Relaxed structures: BiFeO3

In BiFeO3, one Fe atom in 6 was replaced by Ti, Mn or Co. All runs used one cell of 30 atoms, in which the atoms and the lattice relaxed.

Ti substituting for Fe in BiFeO3 (R3c), 1 in 6, spin-polarized, relaxed in r2SCAN:
30
Lattice="-5.5978 0 0 2.7989 -4.8478 0 0 0 13.8705" pbc="T T T"
Bi 0 0 0.07
O -3.925 -2.721 0.662
O -1.279 -2.039 0.662
O -3.192 -0.088 0.662
Fe 0 -3.232 1.547
Bi -2.799 -1.616 2.326
O 1.127 -4.332 2.965
O -1.516 -3.658 2.965
O 0.389 -1.706 2.965
Fe 0 0 3.836
Bi 0 -3.232 4.613
O -3.18 -3.317 5.273
O -1.135 -1.095 5.273
O -4.082 -0.435 5.273
Fe -2.799 -1.616 6.14
Bi 0 0 6.899
O -1.691 -2.703 7.603
O -4.294 -2.032 7.603
O -2.411 -0.113 7.603
Fe 0 -3.232 8.44
Bi -2.799 -1.616 9.172
O -1.218 -4.305 9.963
O 1.538 -3.75 9.963
O -0.32 -1.641 9.963
Ti 0 0 10.823
Bi 0 -3.232 11.599
O -2.394 -3.35 12.24
O -4.503 -1.099 12.24
O -1.499 -0.399 12.24
Fe -2.799 -1.616 13.136

Mn substituting for Fe in BiFeO3 (R3c), 1 in 6, spin-polarized, relaxed in r2SCAN:
30
Lattice="-5.6273 -0.0415 0.0511 2.7778 -4.7641 0.0145 -0.1254 -0.114 13.8602" pbc="T T T"
Bi 2.705 -4.716 0.054
O -4.061 -2.736 0.697
O -1.408 -2.068 0.737
O -3.272 -0.129 0.719
Fe -0.075 -3.194 1.583
Bi -2.872 -1.613 2.373
O 1.058 -4.325 2.981
O -1.605 -3.685 3.045
O 0.296 -1.736 3.01
Fe 2.725 -4.785 3.886
Bi -0.086 -3.215 4.664
O -3.294 -3.348 5.341
O -1.222 -1.15 5.3
O -4.194 -0.52 5.359
Fe -2.87 -1.66 6.213
Bi -2.899 -4.853 7.017
O -1.745 -2.753 7.604
O -2.487 -0.171 7.626
O -4.4 -2.121 7.683
Fe -0.097 -3.237 8.487
Bi -2.883 -1.64 9.3
O -1.176 -4.295 9.917
O -0.457 -1.672 9.93
O 1.465 -3.692 10
Mn -2.909 -4.868 10.933
Bi -0.078 -3.268 11.565
O -4.633 -1.172 12.199
O -2.632 -3.44 12.284
O -1.712 -0.551 12.305
Fe -2.991 -1.694 13.149

Co substituting for Fe in BiFeO3 (R3c), 1 in 6, spin-polarized, relaxed in r2SCAN:
30
Lattice="-5.567 0 0 2.7835 -4.8211 0 0 0 13.8285" pbc="T T T"
O -3.915 -2.69 0.655
O -1.28 -2.045 0.655
O -3.156 -0.086 0.655
Fe 0 -3.214 1.539
Bi -2.783 -1.607 2.308
O 1.131 -4.298 2.967
O -1.505 -3.652 2.967
O 0.373 -1.692 2.967
Fe 0 0 3.851
Bi 0 -3.214 4.62
O -3.158 -3.299 5.279
O -1.131 -1.085 5.279
O -4.062 -0.437 5.279
Fe -2.783 -1.607 6.163
Bi 0 0 6.932
O -1.652 -2.694 7.588
O -4.291 -2.043 7.588
O -2.407 -0.084 7.588
Fe 0 -3.214 8.462
Bi -2.783 -1.607 9.254
O -1.121 -4.318 9.888
O 1.517 -3.633 9.888
O -0.396 -1.691 9.888
Co 0 0 10.759
Bi 0 -3.214 11.53
O -2.406 -3.295 12.177
O -4.434 -1.09 12.177
O -1.511 -0.436 12.177
Fe -2.783 -1.607 13.057
Bi 0 0 13.819

Co substituting for Fe in BiFeO3 (R3c), 1 in 6, spin-polarized, relaxed in PBEsol:
30
Lattice="-5.5327 0 0 2.7663 -4.7914 0 0 0 13.5813" pbc="T T T"
Bi 0 0 0.027
O -3.88 -2.697 0.626
O -1.257 -2.012 0.626
O -3.162 -0.083 0.626
Fe 0 -3.194 1.497
Bi -2.766 -1.597 2.318
O 1.112 -4.297 2.904
O -1.511 -3.606 2.904
O 0.399 -1.68 2.904
Fe 0 0 3.771
Bi 0 -3.194 4.595
O -3.165 -3.276 5.179
O -1.113 -1.103 5.179
O -4.021 -0.412 5.179
Fe -2.766 -1.597 6.045
Bi 0 0 6.874
O -1.646 -2.703 7.445
O -4.285 -2.014 7.445
O -2.369 -0.074 7.445
Fe 0 -3.194 8.313
Bi -2.766 -1.597 9.157
O -1.093 -4.304 9.69
O 1.507 -3.586 9.69
O -0.415 -1.693 9.69
Co 0 0 10.548
Bi 0 -3.194 11.379
O -2.383 -3.267 11.932
O -4.405 -1.094 11.932
O -1.512 -0.43 11.932
Fe -2.766 -1.597 12.807
